Relaxed structures: Ge

In pure Ge, one Ge atom in 32 (site 1 of 2) was replaced by Al, As or Sb. All runs used one cell of 32 atoms, in which the atoms and the lattice relaxed.

Ge (P63/mmc), relaxed in AM05 (VASP):
{"group": "P6_3/mmc", "cell": {"a": 4.035, "c": 13.191}, "sites": [["Ge", "4e", 0, 0, 0.0934], ["Ge", "4f", "1/3", "2/3", 0.6558]]}

Al substituting for Ge (site 1 of 2) in Ge (P63/mmc), 1 in 32, relaxed in PBEsol (GPAW):
{"group": "P3m1", "cell": {"a": 8.021, "c": 13.19}, "sites": [["Al", "1a", 0, 0, 0.4078], ["Ge", "1a", 0, 0, 0.0937], ["Ge", "1a", 0, 0, 0.5931], ["Ge", "1a", 0, 0, 0.9073], ["Ge", "1b", "1/3", "2/3", 0.6552], ["Ge", "1b", "1/3", "2/3", 0.8435], ["Ge", "1c", "2/3", "1/3", 0.1571], ["Ge", "1c", "2/3", "1/3", 0.3453], ["Ge", "3d", 0.0039, 0.502, 0.4055], ["Ge", "3d", 0.1655, 0.331, 0.3434], ["Ge", "3d", 0.1677, 0.3354, 0.1569], ["Ge", "3d", 0.332, 0.166, 0.6568], ["Ge", "3d", 0.3342, 0.1671, 0.8441], ["Ge", "3d", 0.5, 0, 0.9072], ["Ge", "3d", 0.5001, 0.0001, 0.0927], ["Ge", "3d", 0.5004, 0.0009, 0.5923]]}

Al substituting for Ge (site 1 of 2) in Ge (P63/mmc), 1 in 32, relaxed in r2SCAN (VASP):
{"group": "P3m1", "cell": {"a": 8.013, "c": 13.189}, "sites": [["Al", "1a", 0, 0, 0.4078], ["Ge", "1a", 0, 0, 0.0935], ["Ge", "1a", 0, 0, 0.5929], ["Ge", "1a", 0, 0, 0.9073], ["Ge", "1b", "1/3", "2/3", 0.6554], ["Ge", "1b", "1/3", "2/3", 0.8435], ["Ge", "1c", "2/3", "1/3", 0.1569], ["Ge", "1c", "2/3", "1/3", 0.345], ["Ge", "3d", 0.0038, 0.5019, 0.4056], ["Ge", "3d", 0.1656, 0.3311, 0.3434], ["Ge", "3d", 0.1676, 0.3353, 0.157], ["Ge", "3d", 0.3319, 0.166, 0.6569], ["Ge", "3d", 0.3342, 0.1671, 0.844], ["Ge", "3d", 0.5, 0, 0.0927], ["Ge", "3d", 0.5, 0.0001, 0.9073], ["Ge", "3d", 0.5004, 0.0008, 0.5923]]}

Al substituting for Ge (site 1 of 2) in Ge (P63/mmc), 1 in 32, relaxed in PBE (CP2K):
{"group": "P3m1", "cell": {"a": 8.16, "c": 13.432}, "sites": [["Al", "1a", 0, 0, 0.4075], ["Ge", "1a", 0, 0, 0.0937], ["Ge", "1a", 0, 0, 0.5918], ["Ge", "1a", 0, 0, 0.9076], ["Ge", "1b", "1/3", "2/3", 0.6553], ["Ge", "1b", "1/3", "2/3", 0.8434], ["Ge", "1c", "2/3", "1/3", 0.1572], ["Ge", "1c", "2/3", "1/3", 0.3454], ["Ge", "3d", 0.0043, 0.5021, 0.4054], ["Ge", "3d", 0.1649, 0.3298, 0.3438], ["Ge", "3d", 0.1677, 0.3354, 0.1572], ["Ge", "3d", 0.3315, 0.1658, 0.6568], ["Ge", "3d", 0.3341, 0.167, 0.8439], ["Ge", "3d", 0.5, 0, 0.9075], ["Ge", "3d", 0.5001, 0.0001, 0.0927], ["Ge", "3d", 0.5004, 0.0009, 0.5921]]}

As substituting for Ge (site 1 of 2) in Ge (P63/mmc), 1 in 32, relaxed in PBEsol (GPAW):
{"group": "P3m1", "cell": {"a": 8.073, "c": 13.131}, "sites": [["As", "1a", 0, 0, 0.4051], ["Ge", "1a", 0, 0, 0.094], ["Ge", "1a", 0, 0, 0.5954], ["Ge", "1a", 0, 0, 0.9071], ["Ge", "1b", "1/3", "2/3", 0.6563], ["Ge", "1b", "1/3", "2/3", 0.8454], ["Ge", "1c", "2/3", "1/3", 0.1537], ["Ge", "1c", "2/3", "1/3", 0.3429], ["Ge", "3d", 0, 0.5, 0.9057], ["Ge", "3d", 0.0006, 0.5003, 0.5951], ["Ge", "3d", 0.167, 0.3339, 0.1537], ["Ge", "3d", 0.1713, 0.3426, 0.343], ["Ge", "3d", 0.3324, 0.1662, 0.8452], ["Ge", "3d", 0.335, 0.1675, 0.6554], ["Ge", "3d", 0.5003, 0.0006, 0.0929], ["Ge", "3d", 0.5022, 0.0044, 0.4089]]}

As substituting for Ge (site 1 of 2) in Ge (P63/mmc), 1 in 32, relaxed in r2SCAN (VASP):
{"group": "P3m1", "cell": {"a": 8.061, "c": 13.145}, "sites": [["As", "1a", 0, 0, 0.4058], ["Ge", "1a", 0, 0, 0.0936], ["Ge", "1a", 0, 0, 0.5958], ["Ge", "1a", 0, 0, 0.907], ["Ge", "1b", "1/3", "2/3", 0.6563], ["Ge", "1b", "1/3", "2/3", 0.8452], ["Ge", "1c", "2/3", "1/3", 0.1542], ["Ge", "1c", "2/3", "1/3", 0.343], ["Ge", "3d", 0, 0.5, 0.906], ["Ge", "3d", 0.0006, 0.5003, 0.5946], ["Ge", "3d", 0.1668, 0.3337, 0.154], ["Ge", "3d", 0.171, 0.3419, 0.343], ["Ge", "3d", 0.3326, 0.1663, 0.8451], ["Ge", "3d", 0.3352, 0.1676, 0.6556], ["Ge", "3d", 0.5002, 0.0005, 0.0928], ["Ge", "3d", 0.5019, 0.0038, 0.4087]]}

Sb substituting for Ge (site 1 of 2) in Ge (P63/mmc), 1 in 32, relaxed in PBEsol (GPAW):
{"group": "P3m1", "cell": {"a": 8.112, "c": 13.187}, "sites": [["Ge", "1a", 0, 0, 0.0942], ["Ge", "1a", 0, 0, 0.6064], ["Ge", "1a", 0, 0, 0.9068], ["Ge", "1b", "1/3", "2/3", 0.6565], ["Ge", "1b", "1/3", "2/3", 0.8457], ["Ge", "1c", "2/3", "1/3", 0.1532], ["Ge", "1c", "2/3", "1/3", 0.3424], ["Ge", "3d", 0.0012, 0.5006, 0.595], ["Ge", "3d", 0.1678, 0.3356, 0.1515], ["Ge", "3d", 0.1771, 0.3542, 0.3396], ["Ge", "3d", 0.3337, 0.1669, 0.8463], ["Ge", "3d", 0.338, 0.169, 0.6575], ["Ge", "3d", 0.5, 0, 0.9059], ["Ge", "3d", 0.5004, 0.0008, 0.0919], ["Ge", "3d", 0.502, 0.004, 0.4085], ["Sb", "1a", 0, 0, 0.4064]]}

Sb substituting for Ge (site 1 of 2) in Ge (P63/mmc), 1 in 32, relaxed in AM05 (VASP):
{"group": "P3m1", "cell": {"a": 8.142, "c": 13.234}, "sites": [["Ge", "1a", 0, 0, 0.0941], ["Ge", "1a", 0, 0, 0.6066], ["Ge", "1a", 0, 0, 0.9067], ["Ge", "1b", "1/3", "2/3", 0.6565], ["Ge", "1b", "1/3", "2/3", 0.8457], ["Ge", "1c", "2/3", "1/3", 0.1532], ["Ge", "1c", "2/3", "1/3", 0.3423], ["Ge", "3d", 0.0012, 0.5006, 0.595], ["Ge", "3d", 0.1678, 0.3355, 0.1514], ["Ge", "3d", 0.1771, 0.3541, 0.3396], ["Ge", "3d", 0.3338, 0.1669, 0.8464], ["Ge", "3d", 0.3379, 0.169, 0.6575], ["Ge", "3d", 0.5, 0, 0.9058], ["Ge", "3d", 0.5004, 0.0008, 0.0919], ["Ge", "3d", 0.502, 0.0039, 0.4085], ["Sb", "1a", 0, 0, 0.4064]]}

Sb substituting for Ge (site 1 of 2) in Ge (P63/mmc), 1 in 32, relaxed in PBE (CP2K):
{"group": "P3m1", "cell": {"a": 8.252, "c": 13.424}, "sites": [["Ge", "1a", 0, 0, 0.0937], ["Ge", "1a", 0, 0, 0.6072], ["Ge", "1a", 0, 0, 0.9065], ["Ge", "1b", "1/3", "2/3", 0.6564], ["Ge", "1b", "1/3", "2/3", 0.8457], ["Ge", "1c", "2/3", "1/3", 0.153], ["Ge", "1c", "2/3", "1/3", 0.3423], ["Ge", "3d", 0.0013, 0.5006, 0.5948], ["Ge", "3d", 0.1677, 0.3354, 0.1513], ["Ge", "3d", 0.1769, 0.3538, 0.3396], ["Ge", "3d", 0.3341, 0.1671, 0.8464], ["Ge", "3d", 0.3382, 0.1691, 0.6575], ["Ge", "3d", 0.5, 0, 0.9061], ["Ge", "3d", 0.5004, 0.0008, 0.0919], ["Ge", "3d", 0.5019, 0.0038, 0.4085], ["Sb", "1a", 0, 0, 0.407]]}
